Monoclinic Ti2NbMoS8 from first principles

Ti2NbMoS8 was derived from Ti2SnMoS8 (C2/m; itself made from SnS2 by substitution) by replacing Sn by Nb.

The geometry is from PBEsol (VASP, 450 eV cutoff) under symmetry constraints. Values from the machine-learned potential MACE-MPA-0 follow a separate relaxation.

Computing times, on virtual CPUs of a shared server
Method | k-points | One run
PBEsol (VASP) | 6×6×5 | 2.2 min on 6 CPUs
LAK (VASP) | 6×6×5 | 6 min on 8 CPUs
MACE-MPA-0 | n/a | under 1 s on 1 CPU
One run is the wall time to compute the 12-atom cell from scratch, at fixed geometry with those k-points, plus any analysis of its bands, orbitals and charges, which differs between methods.

A machine-learned potential finds that this structure, once disturbed, distorts and gains at least 7 meV per atom. The density of states is a broadened average over interpolated bands, and can be 20% or more from the value at the Fermi level itself. The formation energy's elemental references include the S8 molecule.

The crystal is monoclinic, C2/m (No. 12), with a = 11.433 Å, b = 6.867 Å, c = 6.625 Å, β = 123.7°. Its sites are S 8j (0.4971, 0.241, 0.250), 4i (0.7473, 0, 0.243), 4i (0.2569, 0, 0.250); Ti 4f (1/4, 1/4, 1/2); Mo 2c (0, 0, 1/2); Nb 2a (0, 0, 0).

Property | PBEsol | MACE-MPA-0
Formation energy (eV/atom) | −1.083 | −0.994
Volume per atom (Å³) | 18.03 | 19.28
Bulk modulus (GPa) | n/a | 53
Density of states within 0.4 eV of E_F (states/eV per atom) | 0.48 | n/a

It has no band gap in PBEsol, and the states at the Fermi level are mainly Mo d, S p and Ti d. The tight-binding model GFN1-xTB disagrees on the density of states within 0.4 eV of E_F, giving 0.93 states/eV per atom.

At 0 K, MACE-MPA-0 finds it unstable, with imaginary vibration at the zone centre (down to 109i cm⁻¹).